Relaxed structures: ScNbB3

One point defect at a time was put into ScNbB3: B vacancy (site 1 of 3); Nb vacancy; B interstitial. The perfect cell has 50 atoms. Its lattice was held, and the atoms relaxed.

A neutral B vacancy (site 1 of 3) in ScNbB3 (Cmcm), 50-atom cell, relaxed in r2SCAN:
49
Lattice="-3.4245 0 -6.2502 6.849 0 -3.1251 1.7122 -9.8276 3.1251" pbc="T T T"
Sc 0.029 -1.371 -7.034
Sc 3.387 -1.377 -7.042
B 1.704 -3.388 -6.922
Sc 5.155 -8.444 -5.474
B 3.424 -6.561 -5.469
Nb -0.002 -4.005 -5.459
Nb 3.424 -4.011 -5.469
B -1.739 -2.28 -5.477
B 1.719 -2.286 -5.457
B 5.13 -2.286 -5.481
B 1.717 -0.452 -5.466
B 5.132 -0.452 -5.472
B -1.714 -0.449 -5.469
B 5.145 -3.388 -4.015
B 0 -9.388 -3.906
B 3.424 -9.354 -3.899
B 0 -7.549 -3.906
B 3.426 -7.532 -3.892
Nb -1.725 -5.827 -3.922
Nb 1.725 -5.827 -3.891
Nb 5.134 -5.847 -3.908
B -1.723 -3.24 -3.916
B 1.723 -3.24 -3.897
Sc 0 -1.385 -3.906
Sc 3.462 -1.377 -3.896
B 6.843 -6.564 -2.354
Nb 0.002 -4.005 -2.354
Sc 1.713 -8.453 -2.342
Sc 5.137 -8.454 -2.344
B 0.004 -6.574 -2.345
B 3.431 -6.564 -2.334
Nb 3.458 -3.997 -2.339
Nb 6.816 -3.997 -2.348
B 1.739 -2.28 -2.336
B 1.714 -0.449 -2.343
B 5.137 -0.236 -2.344
B -0.002 -9.389 -0.781
B 3.427 -9.389 -0.782
B 6.85 -9.354 -0.789
B 0.005 -7.553 -0.783
B 3.42 -7.553 -0.78
B 6.848 -7.532 -0.796
Nb 1.712 -5.824 -0.781
Nb 5.14 -5.847 -0.78
B 1.712 -3.244 -0.781
Sc -0.029 -1.371 -0.778
Sc 1.711 -8.453 0.78
Sc 5.119 -8.444 0.787
B 3.421 -6.574 0.782

A neutral B vacancy (site 1 of 3) in ScNbB3 (Cmcm), 50-atom cell, relaxed in PBEsol:
49
Lattice="-3.3907 0 -6.2218 6.7813 0 -3.1109 1.6953 -9.7725 3.1109" pbc="T T T"
Sc 0.026 -1.365 -7.002
Sc 3.357 -1.37 -7.01
B 1.688 -3.367 -6.896
B -1.717 -2.267 -5.451
B 5.079 -2.272 -5.454
Sc 5.105 -8.395 -5.449
B 3.391 -6.524 -5.444
Nb -0.003 -3.981 -5.434
Nb 3.391 -3.989 -5.444
B 1.702 -2.272 -5.435
B 1.7 -0.451 -5.44
B 5.081 -0.451 -5.448
B -1.698 -0.448 -5.445
B 5.093 -3.367 -3.993
B 0 -9.334 -3.889
B 3.39 -9.306 -3.877
B 0 -7.506 -3.889
B 3.391 -7.493 -3.876
Nb -1.706 -5.795 -3.903
Nb 1.706 -5.795 -3.875
Nb 5.083 -5.813 -3.889
B -1.705 -3.227 -3.897
B 1.705 -3.227 -3.88
Sc 0 -1.376 -3.889
Sc 3.425 -1.37 -3.878
Sc 1.696 -8.406 -2.332
Sc 5.086 -8.407 -2.333
B 0.003 -6.533 -2.334
B 3.396 -6.523 -2.324
B 6.776 -6.523 -2.342
Nb 0.003 -3.981 -2.343
Nb 3.423 -3.969 -2.328
Nb 6.749 -3.969 -2.338
B 1.717 -2.267 -2.326
B 1.698 -0.448 -2.333
B 5.086 -0.241 -2.333
B -0.002 -9.334 -0.778
B 3.393 -9.334 -0.778
B 6.782 -9.306 -0.789
B 0.005 -7.51 -0.779
B 3.386 -7.51 -0.777
B 6.781 -7.493 -0.79
Nb 1.695 -5.791 -0.778
Nb 5.089 -5.813 -0.777
B 1.695 -3.231 -0.778
Sc -0.026 -1.365 -0.775
Sc 1.694 -8.406 0.776
Sc 5.067 -8.395 0.782
B 3.387 -6.533 0.779

A neutral Nb vacancy in ScNbB3 (Cmcm), 50-atom cell, relaxed in r2SCAN:
49
Lattice="-3.4245 0 -6.2502 6.849 0 -3.1251 1.7122 -9.8276 3.1251" pbc="T T T"
B 1.653 -3.223 -7.021
Sc 0 -1.354 -7.031
Sc 3.422 -1.416 -7.041
Sc 5.137 -8.446 -5.469
B 3.434 -6.568 -5.48
Nb 0.018 -3.991 -5.482
Nb 3.429 -4.017 -5.473
B -1.627 -2.285 -5.468
B 1.712 -2.274 -5.473
B 5.137 -2.291 -5.469
B -1.708 -0.474 -5.466
B 5.137 -0.46 -5.469
B 1.722 -0.442 -5.47
B -0.011 -9.383 -3.907
B 3.436 -9.383 -3.906
B -0.011 -7.538 -3.902
B 3.435 -7.538 -3.91
Nb -1.725 -5.802 -3.93
Nb 1.712 -5.82 -3.906
Nb 5.15 -5.802 -3.882
B -1.643 -3.243 -3.887
B 1.712 -3.239 -3.906
B 5.068 -3.243 -3.926
Sc 0.001 -1.37 -3.895
Sc 3.423 -1.37 -3.917
Sc 5.139 -8.469 -2.344
Sc 1.712 -8.436 -2.34
B -0.009 -6.568 -2.333
B 3.425 -6.566 -2.339
B 6.849 -6.649 -2.344
Nb -0.004 -4.017 -2.34
Nb 3.406 -3.991 -2.33
B 1.713 -2.274 -2.34
B 5.052 -2.285 -2.345
B 5.132 -0.474 -2.347
B 1.703 -0.442 -2.343
B -0.002 -9.398 -0.786
B 3.424 -9.377 -0.781
B 6.851 -9.398 -0.776
B -0.007 -7.565 -0.778
B 6.856 -7.565 -0.784
B 3.424 -7.525 -0.781
Nb 1.689 -5.805 -0.757
Nb 5.16 -5.805 -0.806
B 1.771 -3.223 -0.791
Sc 0.002 -1.416 -0.771
Sc 1.71 -8.469 0.781
Sc 5.137 -8.436 0.778
B 3.424 -6.566 0.777

A neutral Nb vacancy in ScNbB3 (Cmcm), 50-atom cell, relaxed in PBEsol:
49
Lattice="-3.3907 0 -6.2218 6.7813 0 -3.1109 1.6953 -9.7725 3.1109" pbc="T T T"
B 1.639 -3.21 -6.991
Sc 3.389 -1.403 -7.007
Sc 0 -1.348 -7
B 3.401 -6.527 -5.454
Nb 0.019 -3.97 -5.456
Sc 5.086 -8.4 -5.444
Nb 3.396 -3.991 -5.449
B -1.618 -2.275 -5.442
B 1.694 -2.262 -5.448
B 5.086 -2.275 -5.444
B -1.693 -0.472 -5.442
B 5.086 -0.457 -5.444
B 1.704 -0.441 -5.445
B -0.011 -9.329 -3.889
B 3.402 -9.329 -3.888
B -0.011 -7.496 -3.885
B 3.402 -7.496 -3.892
Nb -1.709 -5.771 -3.915
Nb 1.695 -5.788 -3.889
Nb 5.099 -5.771 -3.863
B -1.629 -3.228 -3.871
B 1.695 -3.227 -3.889
B 5.02 -3.228 -3.907
Sc 0.001 -1.363 -3.878
Sc 3.39 -1.363 -3.899
Sc 1.695 -8.391 -2.33
Sc 5.086 -8.42 -2.333
B 6.781 -6.612 -2.333
B -0.01 -6.527 -2.324
B 3.391 -6.525 -2.328
Nb -0.005 -3.991 -2.329
Nb 3.371 -3.97 -2.321
B 1.696 -2.262 -2.329
B 5.008 -2.275 -2.335
B 5.083 -0.472 -2.335
B 1.686 -0.441 -2.332
B -0.003 -9.342 -0.782
B 3.391 -9.323 -0.778
B 6.784 -9.342 -0.774
B -0.007 -7.523 -0.777
B 3.391 -7.483 -0.778
B 6.789 -7.523 -0.778
Nb 1.671 -5.774 -0.754
Nb 5.111 -5.774 -0.802
B 1.752 -3.21 -0.786
Sc 0.002 -1.403 -0.77
Sc 1.695 -8.42 0.777
Sc 5.087 -8.391 0.775
B 3.39 -6.525 0.772

A neutral B interstitial in ScNbB3 (Cmcm), 50-atom cell, relaxed in r2SCAN:
51
Lattice="-3.4245 0 -6.2502 6.849 0 -3.1251 1.7122 -9.8276 3.1251" pbc="T T T"
B 1.719 -3.279 -7.054
Sc -0.002 -1.379 -7.044
Sc 3.441 -1.389 -7.025
Sc 5.137 -8.465 -5.457
B 3.424 -6.599 -5.469
Nb -0.01 -4.013 -5.473
Nb 3.424 -4.017 -5.469
B 1.704 -2.287 -5.494
B -1.657 -2.232 -5.46
B 1.711 -0.464 -5.483
B 5.138 -0.464 -5.455
B -1.702 -0.446 -5.466
B 5.145 -2.287 -5.444
B 1.65 -3.235 -3.96
B 0 -9.39 -3.906
B 3.428 -9.404 -3.911
B 0 -7.584 -3.906
B 3.415 -7.576 -3.912
Nb -1.685 -5.86 -3.882
Nb 1.685 -5.86 -3.931
Nb 5.14 -5.833 -3.874
B 5.13 -3.279 -3.884
B -1.65 -3.235 -3.852
Sc 0 -1.362 -3.906
Sc 3.408 -1.389 -3.913
B 3.397 -6.63 -2.352
Nb 3.117 -4.012 -2.373
B 1.657 -2.232 -2.352
Sc 1.713 -8.47 -2.346
Sc 5.137 -8.469 -2.344
B 0.01 -6.607 -2.333
B 6.876 -6.63 -2.335
B 5.137 -4.122 -2.344
Nb 0.01 -4.013 -2.34
Nb 7.156 -4.012 -2.315
B 5.137 -2.312 -2.344
B 5.137 -0.466 -2.344
B 1.702 -0.446 -2.347
B 0 -9.396 -0.776
B 3.424 -9.396 -0.787
B 6.846 -9.404 -0.777
B 0.003 -7.577 -0.776
B 3.422 -7.577 -0.787
B 6.859 -7.576 -0.776
Nb 1.712 -5.869 -0.781
Nb 5.134 -5.833 -0.814
B 1.712 -3.181 -0.781
Sc 0.002 -1.379 -0.769
Sc 1.711 -8.47 0.784
Sc 5.136 -8.465 0.77
B 3.415 -6.607 0.77

A neutral B interstitial in ScNbB3 (Cmcm), 50-atom cell, relaxed in PBEsol:
51
Lattice="-3.3907 0 -6.2218 6.7813 0 -3.1109 1.6953 -9.7725 3.1109" pbc="T T T"
B 1.701 -3.266 -7.02
Sc -0.002 -1.371 -7.013
Sc 3.406 -1.382 -6.994
B 1.687 -2.275 -5.47
B 1.694 -0.462 -5.457
Sc 5.086 -8.419 -5.433
B 3.391 -6.557 -5.444
Nb -0.008 -3.99 -5.449
Nb 3.391 -3.994 -5.444
B 5.095 -2.275 -5.418
B -1.637 -2.219 -5.434
B 5.087 -0.462 -5.431
B -1.684 -0.443 -5.441
B 3.394 -9.35 -3.893
B 0 -9.337 -3.889
B 0 -7.54 -3.889
B 3.381 -7.533 -3.894
Nb -1.669 -5.828 -3.864
Nb 1.669 -5.828 -3.913
Nb 5.088 -5.803 -3.857
B 5.081 -3.266 -3.868
B 1.631 -3.218 -3.942
Sc 0 -1.353 -3.889
Sc 3.375 -1.382 -3.895
B -1.631 -3.218 -3.835
Nb 3.081 -3.99 -2.362
Sc 1.696 -8.423 -2.336
Sc 5.086 -8.421 -2.333
B 0.009 -6.566 -2.323
B 3.363 -6.586 -2.342
B 6.809 -6.586 -2.325
B 5.086 -4.108 -2.333
Nb 0.008 -3.99 -2.328
Nb 7.091 -3.99 -2.305
B 5.086 -2.301 -2.333
B 1.637 -2.219 -2.343
B 5.086 -0.466 -2.333
B 1.684 -0.443 -2.336
B 6.778 -9.35 -0.773
B 0 -9.342 -0.771
B 3.391 -9.342 -0.784
B 0.002 -7.534 -0.773
B 3.388 -7.534 -0.783
B 6.791 -7.533 -0.772
Nb 1.695 -5.837 -0.778
Nb 5.084 -5.803 -0.809
B 1.695 -3.161 -0.778
Sc 0.002 -1.371 -0.764
Sc 1.695 -8.423 0.78
Sc 5.086 -8.419 0.767
B 3.382 -6.566 0.767
